Crystal record: LiZr3Se6 (P-3m1)

LiZr3Se6 was modelled from LiTi3Se6 (P3m1; itself made from LiTi3S6 by substitution) by replacing Ti by Zr.

Method
The geometry is from PBE+D3(BJ) (VASP, 520 eV cutoff) under symmetry constraints.

Computing times, on virtual CPUs of a shared server
Method | k-points | Work | Runs | Total CPU time
PBE+D3(BJ) (VASP) | 11×11×2 | 5 cells of 10 atoms, relaxed | 32 | 2.5 h
This crystal was computed as one of a series. A total includes any relaxation, mostly from another method's geometry, and further runs for band edges, spin states, other properties or references, whose cells and meshes can differ.

The density of states is a broadened average over interpolated bands, and can be 20% or more from the value at the Fermi level itself.

Structure
The crystal is trigonal (P-3m1). Its primitive cell in extended XYZ format, in Å:
10
Lattice="-3.709 0 0 1.8545 -3.2121 0 0 0 18.5934" pbc="T T T"
Li -1.855 -1.071 9.297
Zr -1.855 -1.071 12.58
Zr -1.855 -1.071 6.014
Zr -1.855 -1.071 0
Se 0 0 4.424
Se 0 -2.141 14.169
Se 0 -2.141 1.614
Se 0 0 16.98
Se 0 -2.141 7.722
Se 0 0 10.871

Properties
Method | Formation energy (eV/atom) | Volume per atom (Å³) | Density of states at E_F (states/eV per atom)
PBE+D3(BJ) | −1.384 | 22.15 | 0.29

It has no band gap in PBE+D3(BJ), and the states at the Fermi level are mainly Zr d.